Relaxed structures: Cs2SnBr6

The amount of Se in Cs2SnBr6 was varied, by putting it in place of one Br atom in cells of 36 and 9 atoms. In each cell the atoms and the lattice relaxed.

Se substituting for Br in Cs2SnBr6 (Fm-3m), 4.17% Se, spin-polarized, relaxed in PBEsol (VASP):
{"group": "P4mm", "cell": {"a": 10.855, "c": 10.666}, "sites": [["Br", "1a", 0, 0, 0.2439], ["Br", "1a", 0, 0, 0.7523], ["Br", "1b", 0.5, 0.5, 0.7633], ["Br", "2c", 0, 0.5, 0.2535], ["Br", "2c", 0, 0.5, 0.7439], ["Br", "4e", 0, 0.2417, 0.9983], ["Br", "4e", 0, 0.2583, 0.4997], ["Br", "4f", 0.2427, 0.5, 0.497], ["Br", "4f", 0.2549, 0.5, 0.0033], ["Cs", "4d", 0.2474, 0.2474, 0.2483], ["Cs", "4d", 0.2512, 0.2512, 0.7513], ["Se", "1b", 0.5, 0.5, 0.2508], ["Sn", "1a", 0, 0, 0.9977], ["Sn", "1b", 0.5, 0.5, 0.0096], ["Sn", "2c", 0, 0.5, 0.4982]]}

Se substituting for Br in Cs2SnBr6 (Fm-3m), 16.7% Se, spin-polarized, relaxed in PBEsol (VASP):
9
Lattice="0 5.4953 5.0617 5.4953 0 5.0617 5.4953 5.4953 0" pbc="T T T"
Sn 5.495 5.495 0.049
Cs 2.748 2.748 2.514
Se 5.495 5.495 2.621
Br 5.495 2.679 5.038
Br 2.679 5.495 5.038
Br 8.312 5.495 5.038
Br 5.495 8.312 5.038
Br 5.495 5.495 7.583
Cs 8.243 8.243 7.575
